Orthorhombic NdMn2Fe2Zn2 from first principles

The starting structure is that of TmFe4Ge2 (Pnnm), with Tm replaced by Nd, the Fe on one of its sites replaced by Mn, and Ge replaced by Zn.

VASP relaxed the atoms and the lattice in PBE, with PBE PAW potentials (Mn_pv, Fe_pv, Zn, Nd_3), a 520 eV cutoff, Gaussian smearing of 0.1 eV and 7×4×2 k-points along the computed cell's own vectors. The spins are collinear and spin–orbit coupling is left out, so no moment has an orbital part. An atom's moment is the part within a sphere round it, so the atoms' moments needn't add up to the cell's. In a test, such moments on V to Ni lay typically 0.2 to 0.4 μB from measured ordered moments. In a test, a search of spin orders like the one below ended with antiparallel spins for three in four known antiferromagnets, and with parallel ones for seven in eight ferromagnets.

Computing times, on virtual CPUs of a shared Intel Xeon server
Method | k-points | Work | Runs | Total CPU time
PBE (VASP) | 7×4×2 | 1 cell of 28 atoms, relaxed | 10 | 16 h
A total includes any relaxation, mostly from another method's geometry, and further runs for band edges, spin states, other properties or references, whose cells and meshes can differ.

The 4f electrons of Nd are frozen in the core, as in Nd³⁺, so no computed moment includes theirs. By Hund's rules the free ion has 3.27 μB, from spin and orbit together, and a crystal's field can lower that. The PBE formation energy is against the pure elements, each relaxed by the same method, and has no fitted corrections. In a test on known compounds, such values lay typically 0.05 eV per atom from measured enthalpies, and over 0.18 in one case of ten.

The crystal is orthorhombic (Pmn21). Its 28-atom cell in fractional coordinates:
a, b, c = 4.084, 7.108, 15.642 Å; α, β, γ = 90°, 90°, 90°
Mn 0.5 0.8588 0.1976
Mn 0.5 0.1407 0.3036
Mn 0 0.6407 0.4464
Mn 0 0.3588 0.0524
Mn 0.5 0.8588 0.6976
Mn 0.5 0.1407 0.8036
Mn 0 0.6407 0.9464
Mn 0 0.3588 0.5524
Fe 0.5 0.5795 0.0656
Fe 0.5 0.4179 0.4395
Fe 0 0.9179 0.3105
Fe 0 0.0795 0.1844
Fe 0.5 0.5795 0.5656
Fe 0.5 0.4179 0.9395
Fe 0 0.9179 0.8105
Fe 0 0.0795 0.6844
Zn 0.5 0.2696 0.1484
Zn 0.5 0.7329 0.3537
Zn 0 0.2329 0.3963
Zn 0 0.7696 0.1016
Zn 0.5 0.2696 0.6484
Zn 0.5 0.7329 0.8537
Zn 0 0.2329 0.8963
Zn 0 0.7696 0.6016
Nd 0 0.5007 0.249
Nd 0.5 0.0007 0.001
Nd 0 0.5007 0.749
Nd 0.5 0.0007 0.501

Spin moments in μB, without the 4f electrons of Nd, in the same order of atoms:
PBE: 3.16 3.19 3.19 −3.16 −3.16 −3.19 −3.19 3.16 −2.10 2.15 2.15 2.10 2.10 −2.15 −2.15 −2.10 −0.01 −0.07 −0.07 0.01 0.01 0.07 0.07 −0.01 −0.11 0.11 0.11 −0.11

Property | Method and value
Net spin moment of the 28-atom cell, without the 4f electrons of Nd | PBE gives 0.00 μB
Formation energy | PBE gives 0.077 eV/atom
Volume | PBE gives 16.21 Å³ per atom

In PBE the state given has antiparallel spins that cancel, and no gap or one of under 0.1 eV. Its spins started with sizes of 4 μB on Mn and 3 μB on Fe. The cell was doubled to hold this order. The crystal was first relaxed from a start with parallel spins, and two other patterns of signs were then tried at that geometry. The lower lay 11 meV per atom of Fe or Mn below the first state, so it was relaxed in its turn and is the one given. The first had parallel spins, with a net moment of 40.82 μB for this cell. An order that wasn't tried may lie lower. The relaxation kept the symmetry of the atoms and their starting spins. Any distortions of under 0.02 Å were then averaged out. The crystal started in the space group Pnnm and ended in Pmn21. That change may belong to this one state at 0 K, and need not be seen in a sample.

As the formation energy is positive, the crystal is unstable against its elements in this method.